Relaxed structures: LiSn15Se16

A second Li atom was put on Sn sites at different distances from the first, in Li-doped SnSe. All runs used one cell of 32 atoms, in which the atoms and the lattice relaxed.

LiSn15Se16 (Im-3m), relaxed in r2SCAN:
{"group": "Im-3m", "cell": {"a": 11.952}, "sites": [["Li", "2a", 0, 0, 0], ["Se", "8c", 0.25, 0.25, 0.25], ["Se", "12d", 0, 0.25, 0.5], ["Se", "12e", 0, 0, 0.246], ["Sn", "6b", 0, 0, 0.5], ["Sn", "24h", 0, 0.2476, 0.2476]]}

LiSn15Se16 (Im-3m), relaxed in PBEsol:
{"group": "Im-3m", "cell": {"a": 11.823}, "sites": [["Li", "2a", 0, 0, 0], ["Se", "8c", 0.25, 0.25, 0.25], ["Se", "12d", 0, 0.25, 0.5], ["Se", "12e", 0, 0, 0.2456], ["Sn", "6b", 0, 0, 0.5], ["Sn", "24h", 0, 0.2479, 0.2479]]}

LiSn7Se8 (Fmmm), close pair, relaxed in r2SCAN:
{"group": "Fmmm", "cell": {"a": 11.865, "b": 16.808, "c": 16.864}, "sites": [["Li", "8i", 0, 0, 0.1233], ["Se", "8h", 0, 0.1221, 0], ["Se", "8h", 0, 0.1235, 0.5], ["Se", "16j", 0.25, 0.25, 0.1286], ["Se", "16m", 0, 0.1252, 0.2477], ["Se", "16n", 0.2461, 0, 0.1227], ["Sn", "8i", 0, 0, 0.3739], ["Sn", "16k", 0.25, 0.1258, 0.25], ["Sn", "16m", 0, 0.2461, 0.1246], ["Sn", "16o", 0.2439, 0.1186, 0]]}

LiSn7Se8 (Fmmm), close pair, relaxed in PBEsol:
{"group": "Fmmm", "cell": {"a": 11.747, "b": 16.638, "c": 16.642}, "sites": [["Li", "8i", 0, 0, 0.1223], ["Se", "8h", 0, 0.1213, 0], ["Se", "8h", 0, 0.1249, 0.5], ["Se", "16j", 0.25, 0.25, 0.1265], ["Se", "16m", 0, 0.1248, 0.2485], ["Se", "16n", 0.2461, 0, 0.1241], ["Sn", "8i", 0, 0, 0.3733], ["Sn", "16k", 0.25, 0.1237, 0.25], ["Sn", "16m", 0, 0.2468, 0.1244], ["Sn", "16o", 0.2446, 0.1211, 0]]}

LiSn7Se8 (I4/mmm), far pair, relaxed in r2SCAN:
{"group": "I4/mmm", "cell": {"a": 11.932, "c": 11.791}, "sites": [["Li", "2a", 0, 0, 0], ["Li", "2b", 0, 0, 0.5], ["Se", "4d", 0, 0.5, 0.25], ["Se", "4e", 0, 0, 0.2503], ["Se", "8f", 0.25, 0.25, 0.25], ["Se", "8i", 0, 0.2497, 0], ["Se", "8j", 0, 0.2496, 0.5], ["Sn", "4c", 0, 0.5, 0], ["Sn", "8h", 0.25, 0.25, 0], ["Sn", "16n", 0, 0.2435, 0.25]]}

LiSn7Se8 (I4/mmm), far pair, relaxed in PBEsol:
{"group": "I4/mmm", "cell": {"a": 11.802, "c": 11.677}, "sites": [["Li", "2a", 0, 0, 0], ["Li", "2b", 0, 0, 0.5], ["Se", "4d", 0, 0.5, 0.25], ["Se", "4e", 0, 0, 0.2499], ["Se", "8f", 0.25, 0.25, 0.25], ["Se", "8i", 0, 0.2489, 0], ["Se", "8j", 0, 0.2489, 0.5], ["Sn", "4c", 0, 0.5, 0], ["Sn", "8h", 0.25, 0.25, 0.5], ["Sn", "16n", 0, 0.244, 0.25]]}
